Relaxed structures: BeGaAlSe4

One point defect at a time was put into BeGaAlSe4: Be vacancy; Al vacancy. The perfect cell has 56 atoms. Its lattice was held, and the atoms relaxed.

A neutral Be vacancy in BeGaAlSe4 (I-4), 56-atom cell, relaxed in HSE06:
{"group": "C2", "cell": {"a": 15.36, "b": 21.364, "c": 10.861, "beta": 135.0}, "sites": [["Al", "4c", 0.0001, 0.6257, 0.7478], ["Al", "4c", 0.0047, 0.1264, 0.2523], ["Al", "4c", 0.2483, 0.3769, 0.2489], ["Al", "4c", 0.2499, 0.3727, 0.7395], ["Be", "2a", 0, 0.5037, 0], ["Be", "2b", 0, 0.002, 0.5], ["Be", "2b", 0, 0.5021, 0.5], ["Be", "4c", 0.2467, 0.2473, 0.4933], ["Be", "4c", 0.2493, 0.7498, 0.0002], ["Ga", "4c", 0.0007, 0.3769, 0.2494], ["Ga", "4c", 0.0101, 0.8719, 0.2619], ["Ga", "4c", 0.2467, 0.1261, 0.2514], ["Ga", "4c", 0.2477, 0.1258, 0.7478], ["Se", "4c", 0.0786, 0.9378, 0.0003], ["Se", "4c", 0.1208, 0.0573, 0.7468], ["Se", "4c", 0.123, 0.6957, 0.498], ["Se", "4c", 0.1231, 0.558, 0.2477], ["Se", "4c", 0.1231, 0.196, 0.4992], ["Se", "4c", 0.124, 0.4456, 0.0016], ["Se", "4c", 0.1244, 0.5572, 0.7472], ["Se", "4c", 0.125, 0.9448, 0.5012], ["Se", "4c", 0.1255, 0.4449, 0.5022], ["Se", "4c", 0.1257, 0.6936, 0.9982], ["Se", "4c", 0.1259, 0.0604, 0.254], ["Se", "4c", 0.1261, 0.3073, 0.2506], ["Se", "4c", 0.1274, 0.195, 0.998], ["Se", "4c", 0.1292, 0.8095, 0.7576], ["Se", "4c", 0.1308, 0.8018, 0.2602], ["Se", "4c", 0.1314, 0.3101, 0.7585]]}

A neutral Be vacancy in BeGaAlSe4 (I-4), 56-atom cell, relaxed in PBEsol:
{"group": "C2", "cell": {"a": 15.236, "b": 21.18, "c": 10.774, "beta": 135.0}, "sites": [["Al", "4c", 0.0002, 0.6254, 0.7479], ["Al", "4c", 0.0047, 0.1262, 0.2524], ["Al", "4c", 0.2485, 0.3767, 0.2496], ["Al", "4c", 0.2493, 0.8734, 0.2588], ["Be", "2a", 0, 0.5035, 0], ["Be", "2b", 0, 0.0014, 0.5], ["Be", "2b", 0, 0.5016, 0.5], ["Be", "4c", 0.2472, 0.2475, 0.4944], ["Be", "4c", 0.2494, 0.75, 0.0002], ["Ga", "4c", 0.0009, 0.3766, 0.2496], ["Ga", "4c", 0.0085, 0.8729, 0.2587], ["Ga", "4c", 0.2472, 0.1259, 0.2517], ["Ga", "4c", 0.2478, 0.1255, 0.7482], ["Se", "4c", 0.0802, 0.9414, 0.0003], ["Se", "4c", 0.1209, 0.697, 0.4984], ["Se", "4c", 0.1213, 0.1972, 0.4997], ["Se", "4c", 0.123, 0.0555, 0.7512], ["Se", "4c", 0.1238, 0.6949, 0.9986], ["Se", "4c", 0.1238, 0.3055, 0.2466], ["Se", "4c", 0.1253, 0.1962, 0.9986], ["Se", "4c", 0.1257, 0.5564, 0.2523], ["Se", "4c", 0.1259, 0.4467, 0.0012], ["Se", "4c", 0.1266, 0.808, 0.753], ["Se", "4c", 0.1269, 0.9464, 0.5004], ["Se", "4c", 0.1272, 0.5554, 0.7518], ["Se", "4c", 0.1274, 0.4465, 0.5014], ["Se", "4c", 0.1277, 0.8008, 0.2546], ["Se", "4c", 0.1283, 0.0585, 0.2578], ["Se", "4c", 0.1287, 0.3085, 0.7537]]}

A neutral Be vacancy in BeGaAlSe4 (I-4), 56-atom cell, relaxed in r2SCAN:
{"group": "C2", "cell": {"a": 15.347, "b": 21.394, "c": 10.852, "beta": 135.0}, "sites": [["Al", "4c", 0.0003, 0.6256, 0.748], ["Al", "4c", 0.0046, 0.1264, 0.2521], ["Al", "4c", 0.2484, 0.3767, 0.2492], ["Al", "4c", 0.2499, 0.8729, 0.2599], ["Be", "2a", 0, 0.5037, 0], ["Be", "2b", 0, 0.0019, 0.5], ["Be", "2b", 0, 0.5021, 0.5], ["Be", "4c", 0.247, 0.2473, 0.494], ["Be", "4c", 0.2494, 0.7498, 0.0002], ["Ga", "4c", 0.0008, 0.3767, 0.2496], ["Ga", "4c", 0.0094, 0.8722, 0.2608], ["Ga", "4c", 0.2469, 0.1261, 0.2515], ["Ga", "4c", 0.2477, 0.1256, 0.748], ["Se", "4c", 0.0796, 0.9387, 0.0002], ["Se", "4c", 0.1212, 0.0572, 0.7478], ["Se", "4c", 0.1224, 0.6956, 0.4978], ["Se", "4c", 0.1229, 0.1958, 0.4995], ["Se", "4c", 0.1235, 0.5581, 0.2484], ["Se", "4c", 0.1244, 0.4452, 0.0014], ["Se", "4c", 0.1252, 0.5572, 0.7483], ["Se", "4c", 0.1253, 0.9447, 0.501], ["Se", "4c", 0.1255, 0.6935, 0.9985], ["Se", "4c", 0.1257, 0.3073, 0.25], ["Se", "4c", 0.1257, 0.4448, 0.5019], ["Se", "4c", 0.1266, 0.0606, 0.2548], ["Se", "4c", 0.127, 0.1949, 0.9983], ["Se", "4c", 0.1285, 0.8095, 0.7565], ["Se", "4c", 0.1301, 0.8021, 0.259], ["Se", "4c", 0.1308, 0.3102, 0.7575]]}

A neutral Al vacancy in BeGaAlSe4 (I-4), 56-atom cell, spin-polarized, relaxed in HSE06:
{"group": "I-4", "cell": {"a": 10.861, "c": 21.364}, "sites": [["Al", "2c", 0, 0.5, 0.25], ["Al", "4e", 0, 0, 0.2497], ["Al", "8g", 0.2489, 0.75, 0.9997], ["Be", "8g", 0.0005, 0.7498, 0.3744], ["Be", "8g", 0.0033, 0.2517, 0.874], ["Ga", "2a", 0, 0, 0], ["Ga", "2b", 0, 0, 0.5], ["Ga", "4f", 0, 0.5, 0.0001], ["Ga", "8g", 0.2479, 0.2512, 0.7516], ["Se", "8g", 0.1196, 0.3783, 0.8168], ["Se", "8g", 0.1213, 0.8718, 0.818], ["Se", "8g", 0.1222, 0.3745, 0.3187], ["Se", "8g", 0.1229, 0.8741, 0.318], ["Se", "8g", 0.1233, 0.6273, 0.9313], ["Se", "8g", 0.1241, 0.6281, 0.4315], ["Se", "8g", 0.1248, 0.1272, 0.9313], ["Se", "8g", 0.1253, 0.1278, 0.4309]]}

A neutral Al vacancy in BeGaAlSe4 (I-4), 56-atom cell, spin-polarized, relaxed in PBEsol:
{"group": "I-4", "cell": {"a": 10.774, "c": 21.18}, "sites": [["Al", "2c", 0, 0.5, 0.25], ["Al", "4e", 0, 0, 0.2497], ["Al", "8g", 0.2491, 0.75, 0.9998], ["Be", "8g", 0.0001, 0.7499, 0.374], ["Be", "8g", 0.0033, 0.2533, 0.8736], ["Ga", "2a", 0, 0, 0], ["Ga", "2b", 0, 0, 0.5], ["Ga", "4f", 0, 0.5, 0.0001], ["Ga", "8g", 0.2463, 0.2533, 0.7521], ["Se", "8g", 0.1171, 0.3822, 0.816], ["Se", "8g", 0.1236, 0.6255, 0.18], ["Se", "8g", 0.124, 0.1254, 0.6806], ["Se", "8g", 0.124, 0.8737, 0.8195], ["Se", "8g", 0.1243, 0.3743, 0.5702], ["Se", "8g", 0.1251, 0.8723, 0.5708], ["Se", "8g", 0.1253, 0.8737, 0.0703], ["Se", "8g", 0.1257, 0.3741, 0.0701]]}

A neutral Al vacancy in BeGaAlSe4 (I-4), 56-atom cell, spin-polarized, relaxed in r2SCAN:
{"group": "I-4", "cell": {"a": 10.852, "c": 21.394}, "sites": [["Al", "2c", 0, 0.5, 0.25], ["Al", "4e", 0, 0, 0.2498], ["Al", "8g", 0.2488, 0.75, 0.9997], ["Be", "8g", 0.0006, 0.7497, 0.3742], ["Be", "8g", 0.0038, 0.2521, 0.8739], ["Ga", "2a", 0, 0, 0], ["Ga", "2b", 0, 0, 0.5], ["Ga", "4f", 0, 0.5, 0.0001], ["Ga", "8g", 0.2474, 0.2517, 0.7519], ["Se", "8g", 0.1193, 0.3784, 0.8164], ["Se", "8g", 0.1217, 0.8719, 0.8178], ["Se", "8g", 0.1228, 0.375, 0.3185], ["Se", "8g", 0.1235, 0.8743, 0.3179], ["Se", "8g", 0.1236, 0.6267, 0.9314], ["Se", "8g", 0.1245, 0.6276, 0.4316], ["Se", "8g", 0.1251, 0.1265, 0.9314], ["Se", "8g", 0.1256, 0.1274, 0.431]]}
